Relaxed structures: IrSn

In IrSn, one Sn atom in 18 was replaced by Si, Fe or Zn. All runs used one cell of 36 atoms, in which the atoms and the lattice relaxed.

IrSn (P-3m1), relaxed in r2SCAN+rVV10:
{"group": "P-3m1", "cell": {"a": 3.971, "c": 5.627}, "sites": [["Ir", "1a", 0, 0, 0], ["Ir", "1b", 0, 0, 0.5], ["Sn", "2d", "1/3", "2/3", 0.2501]]}

Si substituting for Sn in IrSn (P-3m1), 1 in 18, relaxed in r2SCAN+rVV10:
{"group": "R3m", "cell": {"a": 11.792, "c": 16.921}, "sites": [["Ir", "9b", 0.0943, 0.1886, 0.8915], ["Ir", "9b", 0.0986, 0.1971, 0.0574], ["Ir", "9b", 0.1048, 0.5524, 0.8896], ["Ir", "9b", 0.1096, 0.2192, 0.3854], ["Ir", "9b", 0.1107, 0.2214, 0.5553], ["Ir", "9b", 0.111, 0.5555, 0.3877], ["Si", "3a", 0, 0, 0.9793], ["Sn", "3a", 0, 0, 0.299], ["Sn", "3a", 0, 0, 0.638], ["Sn", "9b", 0.2153, 0.4306, 0.8153], ["Sn", "9b", 0.219, 0.438, 0.4664], ["Sn", "9b", 0.2207, 0.4415, 0.1347], ["Sn", "18c", 0.0024, 0.3251, 0.9724]]}

Fe substituting for Sn in IrSn (P-3m1), 1 in 18, spin-polarized, relaxed in r2SCAN:
{"group": "R3m", "cell": {"a": 11.911, "c": 16.903}, "sites": [["Fe", "3a", 0, 0, 0.9705], ["Ir", "9b", 0.106, 0.212, 0.0527], ["Ir", "9b", 0.1076, 0.2151, 0.8921], ["Ir", "9b", 0.1099, 0.555, 0.0558], ["Ir", "9b", 0.1103, 0.2207, 0.7221], ["Ir", "9b", 0.1105, 0.221, 0.2225], ["Ir", "9b", 0.1105, 0.221, 0.555], ["Sn", "3a", 0, 0, 0.3071], ["Sn", "3a", 0, 0, 0.638], ["Sn", "9b", 0.2198, 0.4397, 0.137], ["Sn", "9b", 0.2209, 0.4417, 0.8066], ["Sn", "9b", 0.2212, 0.1106, 0.8065], ["Sn", "18c", 0.0009, 0.3337, 0.639]]}

Fe substituting for Sn in IrSn (P-3m1), 1 in 18, spin-polarized, relaxed in PBEsol:
{"group": "R3m", "cell": {"a": 11.881, "c": 16.774}, "sites": [["Fe", "3a", 0, 0, 0.9701], ["Ir", "9b", 0.1038, 0.2076, 0.0529], ["Ir", "9b", 0.1059, 0.2117, 0.8923], ["Ir", "9b", 0.1101, 0.5551, 0.0553], ["Ir", "9b", 0.1102, 0.2204, 0.5548], ["Ir", "9b", 0.1103, 0.2207, 0.722], ["Ir", "9b", 0.111, 0.222, 0.2227], ["Sn", "3a", 0, 0, 0.3063], ["Sn", "3a", 0, 0, 0.6381], ["Sn", "9b", 0.2194, 0.4389, 0.1361], ["Sn", "9b", 0.22, 0.44, 0.8082], ["Sn", "9b", 0.2222, 0.4444, 0.4725], ["Sn", "18c", 0.002, 0.3349, 0.6391]]}

Fe substituting for Sn in IrSn (P-3m1), 1 in 18, spin-polarized, relaxed in r2SCAN+rVV10:
{"group": "R3m", "cell": {"a": 11.861, "c": 16.866}, "sites": [["Fe", "3a", 0, 0, 0.9705], ["Ir", "9b", 0.1057, 0.2113, 0.0529], ["Ir", "9b", 0.1073, 0.2146, 0.892], ["Ir", "9b", 0.11, 0.555, 0.0557], ["Ir", "9b", 0.1103, 0.2207, 0.7221], ["Ir", "9b", 0.1104, 0.2208, 0.5549], ["Ir", "9b", 0.1106, 0.2212, 0.2226], ["Sn", "3a", 0, 0, 0.307], ["Sn", "3a", 0, 0, 0.638], ["Sn", "9b", 0.2198, 0.4395, 0.1368], ["Sn", "9b", 0.2207, 0.4414, 0.8069], ["Sn", "9b", 0.2215, 0.1107, 0.8064], ["Sn", "18c", 0.0012, 0.334, 0.639]]}

Zn substituting for Sn in IrSn (P-3m1), 1 in 18, relaxed in r2SCAN:
{"group": "R3m", "cell": {"a": 11.901, "c": 16.931}, "sites": [["Ir", "9b", 0.1078, 0.2157, 0.0538], ["Ir", "9b", 0.1089, 0.5544, 0.0557], ["Ir", "9b", 0.1096, 0.2191, 0.8912], ["Ir", "9b", 0.1099, 0.2198, 0.722], ["Ir", "9b", 0.1101, 0.2203, 0.2232], ["Ir", "9b", 0.1103, 0.2206, 0.5543], ["Sn", "3a", 0, 0, 0.3081], ["Sn", "3a", 0, 0, 0.6374], ["Sn", "9b", 0.2195, 0.439, 0.1365], ["Sn", "9b", 0.2208, 0.4416, 0.8063], ["Sn", "9b", 0.2209, 0.1104, 0.8072], ["Sn", "18c", 0.0017, 0.3335, 0.6389], ["Zn", "3a", 0, 0, 0.971]]}

Zn substituting for Sn in IrSn (P-3m1), 1 in 18, relaxed in PBEsol:
{"group": "R3m", "cell": {"a": 11.876, "c": 16.811}, "sites": [["Ir", "9b", 0.1073, 0.2147, 0.0538], ["Ir", "9b", 0.1089, 0.5544, 0.0556], ["Ir", "9b", 0.1092, 0.2184, 0.8912], ["Ir", "9b", 0.1099, 0.2197, 0.722], ["Ir", "9b", 0.1102, 0.2204, 0.5542], ["Ir", "9b", 0.1102, 0.2204, 0.2231], ["Sn", "3a", 0, 0, 0.3079], ["Sn", "3a", 0, 0, 0.6375], ["Sn", "9b", 0.2194, 0.4388, 0.1363], ["Sn", "9b", 0.2206, 0.4412, 0.8066], ["Sn", "9b", 0.2211, 0.1106, 0.8071], ["Sn", "18c", 0.0018, 0.3337, 0.6389], ["Zn", "3a", 0, 0, 0.9709]]}

Zn substituting for Sn in IrSn (P-3m1), 1 in 18, relaxed in r2SCAN+rVV10:
{"group": "R3m", "cell": {"a": 11.849, "c": 16.896}, "sites": [["Ir", "9b", 0.1074, 0.2148, 0.0539], ["Ir", "9b", 0.1089, 0.5545, 0.0556], ["Ir", "9b", 0.1091, 0.2183, 0.8912], ["Ir", "9b", 0.1099, 0.2197, 0.7219], ["Ir", "9b", 0.1102, 0.2204, 0.2232], ["Ir", "9b", 0.1102, 0.2205, 0.5543], ["Sn", "3a", 0, 0, 0.308], ["Sn", "3a", 0, 0, 0.6374], ["Sn", "9b", 0.2194, 0.4388, 0.1364], ["Sn", "9b", 0.2206, 0.4411, 0.8067], ["Sn", "9b", 0.2211, 0.1106, 0.807], ["Sn", "18c", 0.0019, 0.3339, 0.6389], ["Zn", "3a", 0, 0, 0.971]]}
